Relaxed structures: Ba2H3NO6

In Ba2H3NO6, one Ba atom in 4 was replaced by Na, K or Y. All runs used one cell of 24 atoms, in which the atoms and the lattice relaxed.

Ba2H3NO6 (P-62m), relaxed in AM05 (Quantum ESPRESSO):
{"group": "P-62m", "cell": {"a": 6.984, "c": 3.806}, "sites": [["Ba", "2d", "1/3", "2/3", 0.5], ["H", "3f", 0, 0.3106, 0], ["N", "1b", 0, 0, 0.5], ["O", "3f", 0, 0.4519, 0], ["O", "3g", 0, 0.8195, 0.5]]}

Ba2H3NO6 (P-62m), relaxed in r2SCAN+rVV10 (VASP):
{"group": "P-62m", "cell": {"a": 6.887, "c": 3.775}, "sites": [["Ba", "2d", "1/3", "2/3", 0.5], ["H", "3f", 0, 0.3043, 0], ["N", "1b", 0, 0, 0.5], ["O", "3f", 0, 0.4452, 0], ["O", "3g", 0, 0.8169, 0.5]]}

Na substituting for Ba in Ba2H3NO6 (P-62m), 1 in 4, spin-polarized, relaxed in PBEsol (VASP) (doubtful: a reported test of magnetic order or of stability may not show what is said of it):
24
Lattice="-0.0066 5.9057 3.3579 -0.0836 -5.9182 3.3796 7.2911 0.0472 -0.0958" pbc="T T T"
O 1.115 0.018 0.993
H 3.647 1.805 0.994
O 5.112 0.048 1.119
H 0.277 1.73 1.21
O 0.048 2.633 1.54
O 5.701 4.854 2.683
O 2.126 -4.862 2.782
O 2.153 4.781 2.806
Ba 5.412 -1.922 3.274
Ba 5.436 2.011 3.277
Ba 1.77 -1.962 3.395
Na 1.723 1.964 3.46
O 3.559 0.067 3.664
O -0.02 0.015 3.76
H 3.352 3.949 4.135
H 0.135 4.049 4.343
H 7.133 0.128 4.633
H 3.335 0.249 4.607
O 3.601 -3.231 4.805
O 3.547 3.248 4.798
O -0.013 3.232 4.874
O 5.551 1.116 6.031
N 1.734 -0.026 6.684
N 5.394 0.029 6.651

K substituting for Ba in Ba2H3NO6 (P-62m), 1 in 4, spin-polarized, relaxed in PBEsol (VASP):
{"group": "P-6", "cell": {"a": 6.871, "c": 7.517}, "sites": [["Ba", "1c", "1/3", "2/3", 0], ["Ba", "1d", "1/3", "2/3", 0.5], ["Ba", "1f", "2/3", "1/3", 0.5], ["H", "6l", 0.3097, 0.0084, 0.2449], ["K", "1e", "2/3", "1/3", 0], ["N", "1a", 0, 0, 0], ["N", "1b", 0, 0, 0.5], ["O", "3j", 0.1876, 0.1799, 0], ["O", "3k", 0.1857, 0.1817, 0.5], ["O", "6l", 0.0101, 0.4516, 0.259]]}

Y substituting for Ba in Ba2H3NO6 (P-62m), 1 in 4, spin-polarized, relaxed in PBEsol (VASP):
{"group": "P-6", "cell": {"a": 6.631, "c": 7.331}, "sites": [["Ba", "1c", "1/3", "2/3", 0], ["Ba", "1d", "1/3", "2/3", 0.5], ["Ba", "1f", "2/3", "1/3", 0.5], ["H", "6l", 0.3148, 0.0339, 0.2203], ["N", "1a", 0, 0, 0], ["N", "1b", 0, 0, 0.5], ["O", "3j", 0.1978, 0.1902, 0], ["O", "3k", 0.0205, 0.8159, 0.5], ["O", "6l", 0.4636, 0.0355, 0.2189], ["Y", "1e", "2/3", "1/3", 0]]}

Y substituting for Ba in Ba2H3NO6 (P-62m), 1 in 4, spin-polarized, relaxed in AM05 (Quantum ESPRESSO):
{"group": "P-6", "cell": {"a": 6.7, "c": 7.418}, "sites": [["Ba", "1c", "1/3", "2/3", 0], ["Ba", "1d", "1/3", "2/3", 0.5], ["Ba", "1f", "2/3", "1/3", 0.5], ["H", "6l", 0.3183, 0.0358, 0.2174], ["N", "1a", 0, 0, 0], ["N", "1b", 0, 0, 0.5], ["O", "3j", 0.1952, 0.1878, 0], ["O", "3k", 0.0217, 0.8187, 0.5], ["O", "6l", 0.4666, 0.0373, 0.2171], ["Y", "1e", "2/3", "1/3", 0]]}

Y substituting for Ba in Ba2H3NO6 (P-62m), 1 in 4, spin-polarized, relaxed in r2SCAN+rVV10 (VASP):
{"group": "P-6", "cell": {"a": 6.639, "c": 7.362}, "sites": [["Ba", "1c", "1/3", "2/3", 0], ["Ba", "1d", "1/3", "2/3", 0.5], ["Ba", "1f", "2/3", "1/3", 0.5], ["H", "6l", 0.3143, 0.0328, 0.2253], ["N", "1a", 0, 0, 0], ["N", "1b", 0, 0, 0.5], ["O", "3j", 0.196, 0.19, 0], ["O", "3k", 0.0201, 0.8149, 0.5], ["O", "6l", 0.4617, 0.0356, 0.2188], ["Y", "1e", "2/3", "1/3", 0]]}
